Relaxed structures: CdAl4O7

A uniaxial stress strained CdAl4O7 along [100]. Positive strain is tensile. Indices refer to the conventional cell of the ordered crystal (C2/c). The atoms and the rest of the lattice relaxed, so that the only stress is the imposed one.

CdAl4O7 (C2/c), relaxed in rSCAN (VASP):
{"group": "C2/c", "cell": {"a": 12.608, "b": 8.85, "c": 5.414, "beta": 105.35}, "sites": [["Al", "8f", 0.1228, 0.4384, 0.2396], ["Al", "8f", 0.1579, 0.0835, 0.3159], ["Cd", "4e", 0, 0.2104, 0.75], ["O", "4e", 0, 0.4716, 0.75], ["O", "8f", 0.1145, 0.0648, 0.596], ["O", "8f", 0.1165, 0.2506, 0.1493], ["O", "8f", 0.1962, 0.4465, 0.5718]]}

CdAl4O7 (C2/c), -1.2% uniaxial strain along [100], relaxed in r2SCAN (VASP):
{"group": "C2/c", "cell": {"a": 12.482, "b": 8.892, "c": 5.432, "beta": 104.91}, "sites": [["Al", "8f", 0.1238, 0.4376, 0.242], ["Al", "8f", 0.1565, 0.0834, 0.3157], ["Cd", "4e", 0, 0.2136, 0.75], ["O", "4e", 0, 0.4717, 0.75], ["O", "8f", 0.1137, 0.0647, 0.5973], ["O", "8f", 0.1165, 0.2506, 0.1512], ["O", "8f", 0.1966, 0.4466, 0.5725]]}

CdAl4O7 (C2/c), -1.2% uniaxial strain along [100], relaxed in PBEsol (VASP):
{"group": "C2/c", "cell": {"a": 12.527, "b": 8.925, "c": 5.432, "beta": 105.55}, "sites": [["Al", "8f", 0.1226, 0.4381, 0.2331], ["Al", "8f", 0.1561, 0.0837, 0.3169], ["Cd", "4e", 0, 0.2112, 0.75], ["O", "4e", 0, 0.4693, 0.75], ["O", "8f", 0.1133, 0.0657, 0.5987], ["O", "8f", 0.1154, 0.2499, 0.1472], ["O", "8f", 0.1966, 0.4461, 0.5671]]}

CdAl4O7 (C2/c), -1.2% uniaxial strain along [100], relaxed in rSCAN (VASP):
{"group": "C2/c", "cell": {"a": 12.458, "b": 8.876, "c": 5.425, "beta": 104.85}, "sites": [["Al", "8f", 0.1239, 0.4376, 0.2423], ["Al", "8f", 0.1564, 0.0834, 0.3161], ["Cd", "4e", 0, 0.214, 0.75], ["O", "4e", 0, 0.4716, 0.75], ["O", "8f", 0.1136, 0.0649, 0.5979], ["O", "8f", 0.1164, 0.2505, 0.1513], ["O", "8f", 0.1967, 0.4467, 0.5725]]}

CdAl4O7 (C2/c), +1.2% uniaxial strain along [100], relaxed in r2SCAN (VASP):
{"group": "C2/c", "cell": {"a": 12.785, "b": 8.839, "c": 5.411, "beta": 105.92}, "sites": [["Al", "8f", 0.1217, 0.4392, 0.2363], ["Al", "8f", 0.1595, 0.0837, 0.3155], ["Cd", "4e", 0, 0.2062, 0.75], ["O", "4e", 0, 0.4718, 0.75], ["O", "8f", 0.1155, 0.0645, 0.5936], ["O", "8f", 0.1167, 0.2506, 0.1471], ["O", "8f", 0.1956, 0.4463, 0.5708]]}

CdAl4O7 (C2/c), +1.2% uniaxial strain along [100], relaxed in PBEsol (VASP):
{"group": "C2/c", "cell": {"a": 12.831, "b": 8.883, "c": 5.403, "beta": 106.7}, "sites": [["Al", "8f", 0.1201, 0.4396, 0.2247], ["Al", "8f", 0.1594, 0.084, 0.317], ["Cd", "4e", 0, 0.2025, 0.75], ["O", "4e", 0, 0.4696, 0.75], ["O", "8f", 0.115, 0.0651, 0.5947], ["O", "8f", 0.1157, 0.2498, 0.1427], ["O", "8f", 0.1954, 0.4458, 0.5639]]}

CdAl4O7 (C2/c), +1.2% uniaxial strain along [100], relaxed in rSCAN (VASP):
{"group": "C2/c", "cell": {"a": 12.76, "b": 8.825, "c": 5.402, "beta": 105.9}, "sites": [["Al", "8f", 0.1217, 0.4392, 0.2363], ["Al", "8f", 0.1594, 0.0837, 0.3157], ["Cd", "4e", 0, 0.2064, 0.75], ["O", "4e", 0, 0.4717, 0.75], ["O", "8f", 0.1154, 0.0645, 0.594], ["O", "8f", 0.1166, 0.2506, 0.1471], ["O", "8f", 0.1957, 0.4463, 0.5707]]}

CdAl4O7 (C2/c), +2.4% uniaxial strain along [100], relaxed in r2SCAN (VASP):
{"group": "C2/c", "cell": {"a": 12.935, "b": 8.818, "c": 5.398, "beta": 106.51}, "sites": [["Al", "8f", 0.1205, 0.4399, 0.2323], ["Al", "8f", 0.161, 0.0838, 0.3154], ["Cd", "4e", 0, 0.2018, 0.75], ["O", "4e", 0, 0.472, 0.75], ["O", "8f", 0.1163, 0.0642, 0.5914], ["O", "8f", 0.1169, 0.2506, 0.1447], ["O", "8f", 0.1951, 0.4461, 0.5695]]}

CdAl4O7 (C2/c), +2.4% uniaxial strain along [100], relaxed in PBEsol (VASP):
{"group": "C2/c", "cell": {"a": 12.983, "b": 8.88, "c": 5.383, "beta": 107.52}, "sites": [["Al", "8f", 0.1184, 0.4403, 0.2175], ["Al", "8f", 0.1611, 0.0844, 0.3166], ["Cd", "4e", 0, 0.1964, 0.75], ["O", "4e", 0, 0.4702, 0.75], ["O", "8f", 0.1157, 0.0643, 0.5914], ["O", "8f", 0.1161, 0.2497, 0.1394], ["O", "8f", 0.1946, 0.4457, 0.5609]]}

CdAl4O7 (C2/c), +2.4% uniaxial strain along [100], relaxed in rSCAN (VASP):
{"group": "C2/c", "cell": {"a": 12.91, "b": 8.804, "c": 5.39, "beta": 106.5}, "sites": [["Al", "8f", 0.1205, 0.4399, 0.2323], ["Al", "8f", 0.161, 0.0839, 0.3155], ["Cd", "4e", 0, 0.202, 0.75], ["O", "4e", 0, 0.4719, 0.75], ["O", "8f", 0.1163, 0.0642, 0.5917], ["O", "8f", 0.1168, 0.2506, 0.1446], ["O", "8f", 0.1951, 0.4462, 0.5693]]}

CdAl4O7 (C2/c), +2.4% uniaxial strain along [100], other dimensions held, relaxed in r2SCAN (VASP):
{"group": "C2/c", "cell": {"a": 12.937, "b": 8.864, "c": 5.432, "beta": 105.75}, "sites": [["Al", "8f", 0.1214, 0.4391, 0.2378], ["Al", "8f", 0.1606, 0.0834, 0.3165], ["Cd", "4e", 0, 0.2051, 0.75], ["O", "4e", 0, 0.4728, 0.75], ["O", "8f", 0.1164, 0.0641, 0.5942], ["O", "8f", 0.1167, 0.2503, 0.149], ["O", "8f", 0.1955, 0.4477, 0.571]]}

CdAl4O7 (C2/c), +2.4% uniaxial strain along [100], other dimensions held, relaxed in PBEsol (VASP):
{"group": "C2/c", "cell": {"a": 12.983, "b": 8.903, "c": 5.428, "beta": 106.46}, "sites": [["Al", "8f", 0.12, 0.4394, 0.2268], ["Al", "8f", 0.1603, 0.0836, 0.318], ["Cd", "4e", 0, 0.2017, 0.75], ["O", "4e", 0, 0.4708, 0.75], ["O", "8f", 0.1155, 0.2494, 0.1444], ["O", "8f", 0.1159, 0.0649, 0.5954], ["O", "8f", 0.1954, 0.4475, 0.5641]]}

CdAl4O7 (C2/c), +2.4% uniaxial strain along [100], other dimensions held, relaxed in rSCAN (VASP):
{"group": "C2/c", "cell": {"a": 12.911, "b": 8.85, "c": 5.423, "beta": 105.72}, "sites": [["Al", "8f", 0.1214, 0.4391, 0.2377], ["Al", "8f", 0.1605, 0.0834, 0.3168], ["Cd", "4e", 0, 0.2053, 0.75], ["O", "4e", 0, 0.4726, 0.75], ["O", "8f", 0.1164, 0.0642, 0.5946], ["O", "8f", 0.1166, 0.2503, 0.149], ["O", "8f", 0.1956, 0.4478, 0.5708]]}
